Relaxed structures: Sc5Al3

Films of Sc5Al3 with (100) faces were cut to different thicknesses. Each has the bulk's composition, and bare surfaces. The in-plane lattice was held at the bulk's, and all atoms relaxed.

Sc5Al3 (I4/mmm), relaxed in PBEsol:
{"group": "I4/mmm", "cell": {"a": 4.343, "c": 16.963}, "sites": [["Al", "2b", 0, 0, 0.5], ["Al", "4e", 0, 0, 0.2506], ["Sc", "2a", 0, 0, 0], ["Sc", "8g", 0, 0.5, 0.1327]]}

Sc5Al3 (I4/mmm), relaxed in r2SCAN+rVV10:
{"group": "I4/mmm", "cell": {"a": 4.327, "c": 17.487}, "sites": [["Al", "2b", 0, 0, 0.5], ["Al", "4e", 0, 0, 0.251], ["Sc", "2a", 0, 0, 0], ["Sc", "8g", 0, 0.5, 0.1337]]}

The (100) surface of Sc5Al3 (I4/mmm), 4.3 Å film, relaxed in r2SCAN:
16
Lattice="17.5435 0 0 0 4.3359 0 0 0 15.1712" pbc="T T F"
Sc 8.772 2.168 5.869
Sc 6.194 0 6.12
Sc 11.35 0 6.12
Al 4.199 2.168 6.715
Al 13.344 2.168 6.715
Sc 2.038 0 6.91
Sc 15.505 0 6.91
Al 8.772 0 7.577
Al 0 2.168 7.595
Sc 6.733 2.168 8.261
Sc 10.81 2.168 8.261
Al 4.573 0 8.456
Al 12.971 0 8.456
Sc 2.578 2.168 9.051
Sc 14.965 2.168 9.051
Sc 0 0 9.303

The (100) surface of Sc5Al3 (I4/mmm), 4.3 Å film, relaxed in PBEsol:
16
Lattice="16.9632 0 0 0 4.3426 0 0 0 15.1712" pbc="T T F"
Sc 8.482 2.171 5.911
Sc 5.998 0 6.16
Sc 10.965 0 6.16
Al 4.07 2.171 6.693
Al 12.894 2.171 6.693
Sc 1.957 0 6.865
Sc 15.006 0 6.865
Al 0 2.171 7.537
Al 8.482 0 7.634
Sc 6.525 2.171 8.306
Sc 10.439 2.171 8.306
Al 4.412 0 8.478
Al 12.551 0 8.478
Sc 2.484 2.171 9.011
Sc 14.479 2.171 9.011
Sc 0 0 9.26

The (100) surface of Sc5Al3 (I4/mmm), 4.3 Å film, relaxed in r2SCAN+rVV10:
16
Lattice="17.4867 0 0 0 4.3275 0 0 0 15.1712" pbc="T T F"
Sc 8.743 2.164 5.863
Sc 6.175 0 6.119
Sc 11.312 0 6.119
Al 4.187 2.164 6.716
Al 13.3 2.164 6.716
Sc 2.026 0 6.903
Sc 15.461 0 6.903
Al 8.743 0 7.584
Al 0 2.164 7.587
Sc 6.717 2.164 8.268
Sc 10.77 2.164 8.268
Al 4.557 0 8.455
Al 12.93 0 8.455
Sc 2.569 2.164 9.052
Sc 14.918 2.164 9.052
Sc 0 0 9.308

The (100) surface of Sc5Al3 (I4/mmm), 6.5 Å film, relaxed in r2SCAN:
24
Lattice="17.5435 0 0 0 4.3359 0 0 0 17.3423" pbc="T T F"
Sc 2.231 0 6.362
Sc 15.313 0 6.362
Sc 6.25 0 6.518
Sc 11.293 0 6.518
Al 4.294 2.168 6.626
Al 13.249 2.168 6.626
Al 0 2.168 6.721
Sc 8.772 2.168 6.658
Sc 0 0 8.671
Al 4.29 0 8.671
Al 8.772 0 8.671
Al 13.254 0 8.671
Sc 2.248 2.168 8.671
Sc 6.414 2.168 8.671
Sc 11.129 2.168 8.671
Sc 15.295 2.168 8.671
Al 0 2.168 10.622
Al 4.294 2.168 10.716
Sc 8.772 2.168 10.684
Al 13.249 2.168 10.716
Sc 6.25 0 10.824
Sc 11.293 0 10.824
Sc 2.231 0 10.98
Sc 15.313 0 10.98

The (100) surface of Sc5Al3 (I4/mmm), 6.5 Å film, relaxed in PBEsol:
24
Lattice="16.9632 0 0 0 4.3426 0 0 0 17.3423" pbc="T T F"
Sc 2.124 0 6.346
Sc 14.839 0 6.346
Sc 6.075 0 6.551
Sc 10.888 0 6.551
Al 4.159 2.171 6.605
Al 12.804 2.171 6.605
Al 0 2.171 6.701
Sc 8.482 2.171 6.678
Sc 0 0 8.671
Al 4.127 0 8.671
Al 8.482 0 8.671
Al 12.836 0 8.671
Sc 2.169 2.171 8.671
Sc 6.209 2.171 8.671
Sc 10.754 2.171 8.671
Sc 14.794 2.171 8.671
Al 0 2.171 10.641
Al 4.159 2.171 10.738
Sc 8.482 2.171 10.664
Al 12.804 2.171 10.738
Sc 6.075 0 10.792
Sc 10.888 0 10.792
Sc 2.124 0 10.996
Sc 14.839 0 10.996

The (100) surface of Sc5Al3 (I4/mmm), 6.5 Å film, relaxed in r2SCAN+rVV10:
24
Lattice="17.4867 0 0 0 4.3275 0 0 0 17.3423" pbc="T T F"
Sc 2.222 0 6.354
Sc 15.265 0 6.354
Sc 6.233 0 6.513
Sc 11.253 0 6.513
Al 4.282 2.164 6.626
Sc 8.743 2.164 6.648
Al 13.205 2.164 6.626
Al 0 2.164 6.714
Sc 0 0 8.671
Al 4.275 0 8.671
Al 8.743 0 8.671
Al 13.212 0 8.671
Sc 2.24 2.164 8.671
Sc 6.401 2.164 8.671
Sc 11.086 2.164 8.671
Sc 15.247 2.164 8.671
Al 0 2.164 10.629
Al 4.282 2.164 10.716
Sc 8.743 2.164 10.695
Al 13.205 2.164 10.716
Sc 6.233 0 10.829
Sc 11.253 0 10.829
Sc 2.222 0 10.988
Sc 15.265 0 10.988

The (100) surface of Sc5Al3 (I4/mmm), 8.7 Å film, relaxed in r2SCAN:
32
Lattice="17.5435 0 0 0 4.3359 0 0 0 19.5135" pbc="T T F"
Sc 6.241 0 6.423
Sc 11.302 0 6.423
Sc 8.772 2.168 6.437
Sc 2.089 0 6.526
Sc 15.455 0 6.526
Al 4.208 2.168 6.617
Al 13.335 2.168 6.617
Al 0 2.168 6.961
Al 8.772 0 8.408
Sc 6.368 2.168 8.544
Sc 11.175 2.168 8.544
Al 4.325 0 8.589
Al 13.218 0 8.589
Sc 2.327 2.168 8.815
Sc 15.216 2.168 8.815
Sc 0 0 8.904
Sc 8.772 2.168 10.609
Sc 6.444 0 10.699
Sc 11.099 0 10.699
Al 4.447 2.168 10.924
Al 13.097 2.168 10.924
Sc 2.404 0 10.969
Sc 15.14 0 10.969
Al 0 2.168 11.106
Al 8.772 0 12.552
Al 4.563 0 12.897
Al 12.98 0 12.897
Sc 6.683 2.168 12.987
Sc 10.86 2.168 12.987
Sc 0 0 13.077
Sc 2.53 2.168 13.091
Sc 15.013 2.168 13.091

The (100) surface of Sc5Al3 (I4/mmm), 8.7 Å film, relaxed in PBEsol:
32
Lattice="16.9632 0 0 0 4.3426 0 0 0 19.5135" pbc="T T F"
Sc 6.06 0 6.445
Sc 10.904 0 6.445
Sc 2.024 0 6.496
Sc 14.939 0 6.496
Sc 8.482 2.171 6.451
Al 4.091 2.171 6.605
Al 12.872 2.171 6.605
Al 0 2.171 6.9
Al 8.482 0 8.432
Al 4.177 0 8.607
Al 12.786 0 8.607
Sc 6.2 2.171 8.561
Sc 10.763 2.171 8.561
Sc 0 0 8.842
Sc 2.238 2.171 8.805
Sc 14.725 2.171 8.805
Sc 6.244 0 10.708
Sc 10.719 0 10.708
Sc 8.482 2.171 10.672
Al 4.304 2.171 10.907
Al 12.659 2.171 10.907
Sc 2.281 0 10.952
Sc 14.682 0 10.952
Al 0 2.171 11.081
Al 8.482 0 12.613
Al 4.39 0 12.908
Al 12.573 0 12.908
Sc 6.457 2.171 13.018
Sc 10.506 2.171 13.018
Sc 0 0 13.063
Sc 2.422 2.171 13.068
Sc 14.541 2.171 13.068

The (100) surface of Sc5Al3 (I4/mmm), 8.7 Å film, relaxed in r2SCAN+rVV10:
32
Lattice="17.4867 0 0 0 4.3275 0 0 0 19.5135" pbc="T T F"
Sc 6.222 0 6.421
Sc 11.265 0 6.421
Sc 8.743 2.164 6.434
Sc 2.079 0 6.521
Sc 15.408 0 6.521
Al 4.195 2.164 6.618
Al 13.291 2.164 6.618
Al 0 2.164 6.954
Al 8.743 0 8.414
Sc 6.355 2.164 8.546
Sc 11.132 2.164 8.546
Al 4.31 0 8.591
Al 13.177 0 8.591
Sc 2.318 2.164 8.816
Sc 15.168 2.164 8.816
Sc 0 0 8.902
Sc 8.743 2.164 10.611
Sc 6.425 0 10.697
Sc 11.062 0 10.697
Al 4.433 2.164 10.923
Al 13.053 2.164 10.923
Sc 2.388 0 10.967
Sc 15.098 0 10.967
Al 0 2.164 11.1
Al 8.743 0 12.559
Al 4.548 0 12.896
Al 12.939 0 12.896
Sc 6.664 2.164 12.993
Sc 10.822 2.164 12.993
Sc 0 0 13.08
Sc 2.521 2.164 13.093
Sc 14.965 2.164 13.093

The (100) surface of Sc5Al3 (I4/mmm), 10.9 Å film, relaxed in r2SCAN:
40
Lattice="17.5435 0 0 0 4.3359 0 0 0 21.6847" pbc="T T F"
Sc 2.192 0 6.446
Sc 15.351 0 6.446
Sc 6.325 0 6.482
Sc 11.218 0 6.482
Sc 8.772 2.168 6.519
Al 4.322 2.168 6.639
Al 13.222 2.168 6.639
Al 0 2.168 6.81
Al 4.381 0 8.599
Al 8.772 0 8.588
Al 13.162 0 8.599
Sc 2.314 2.168 8.712
Sc 6.456 2.168 8.663
Sc 11.088 2.168 8.663
Sc 15.23 2.168 8.712
Sc 0 0 8.753
Sc 2.467 0 10.842
Sc 6.391 0 10.842
Sc 11.152 0 10.842
Sc 15.076 0 10.842
Al 0 2.168 10.842
Al 4.395 2.168 10.842
Sc 8.772 2.168 10.842
Al 13.149 2.168 10.842
Sc 0 0 12.932
Sc 2.314 2.168 12.973
Sc 6.456 2.168 13.021
Sc 11.088 2.168 13.021
Sc 15.23 2.168 12.973
Al 4.381 0 13.086
Al 8.772 0 13.096
Al 13.162 0 13.086
Al 0 2.168 14.874
Al 4.322 2.168 15.046
Al 13.222 2.168 15.046
Sc 2.192 0 15.239
Sc 6.325 0 15.203
Sc 11.218 0 15.203
Sc 15.351 0 15.239
Sc 8.772 2.168 15.166

The (100) surface of Sc5Al3 (I4/mmm), 10.9 Å film, relaxed in PBEsol:
40
Lattice="16.9632 0 0 0 4.3426 0 0 0 21.6847" pbc="T T F"
Sc 2.111 0 6.421
Sc 14.852 0 6.421
Sc 6.141 0 6.505
Sc 10.822 0 6.505
Sc 8.482 2.171 6.525
Al 4.2 2.171 6.625
Al 12.764 2.171 6.625
Al 0 2.171 6.765
Al 4.228 0 8.615
Al 8.482 0 8.578
Al 12.736 0 8.615
Sc 0 0 8.711
Sc 2.227 2.171 8.696
Sc 6.269 2.171 8.67
Sc 10.694 2.171 8.67
Sc 14.736 2.171 8.696
Sc 2.334 0 10.842
Sc 6.212 0 10.842
Sc 10.752 0 10.842
Sc 14.629 0 10.842
Al 0 2.171 10.842
Al 4.254 2.171 10.842
Sc 8.482 2.171 10.842
Al 12.709 2.171 10.842
Sc 0 0 12.974
Sc 2.227 2.171 12.989
Sc 6.269 2.171 13.015
Sc 10.694 2.171 13.015
Sc 14.736 2.171 12.989
Al 4.228 0 13.069
Al 8.482 0 13.107
Al 12.736 0 13.069
Al 0 2.171 14.919
Al 4.2 2.171 15.06
Al 12.764 2.171 15.06
Sc 6.141 0 15.179
Sc 10.822 0 15.179
Sc 8.482 2.171 15.159
Sc 2.111 0 15.263
Sc 14.852 0 15.263

The (100) surface of Sc5Al3 (I4/mmm), 10.9 Å film, relaxed in r2SCAN+rVV10:
40
Lattice="17.4867 0 0 0 4.3275 0 0 0 21.6847" pbc="T T F"
Sc 2.184 0 6.448
Sc 15.302 0 6.448
Sc 6.306 0 6.478
Sc 11.181 0 6.478
Sc 8.743 2.164 6.517
Al 4.309 2.164 6.64
Al 13.177 2.164 6.64
Al 0 2.164 6.815
Al 4.37 0 8.602
Al 8.743 0 8.59
Al 13.117 0 8.602
Sc 2.308 2.164 8.719
Sc 6.444 2.164 8.665
Sc 11.043 2.164 8.665
Sc 15.179 2.164 8.719
Sc 0 0 8.759
Sc 2.46 0 10.842
Sc 6.376 0 10.842
Sc 11.11 0 10.842
Sc 15.026 0 10.842
Al 0 2.164 10.842
Al 4.386 2.164 10.842
Sc 8.743 2.164 10.842
Al 13.101 2.164 10.842
Sc 0 0 12.926
Sc 2.308 2.164 12.966
Sc 6.444 2.164 13.02
Sc 11.043 2.164 13.02
Sc 15.179 2.164 12.966
Al 4.37 0 13.083
Al 8.743 0 13.095
Al 13.117 0 13.083
Al 0 2.164 14.869
Al 4.309 2.164 15.044
Al 13.177 2.164 15.044
Sc 2.184 0 15.237
Sc 6.306 0 15.206
Sc 11.181 0 15.206
Sc 15.302 0 15.237
Sc 8.743 2.164 15.168
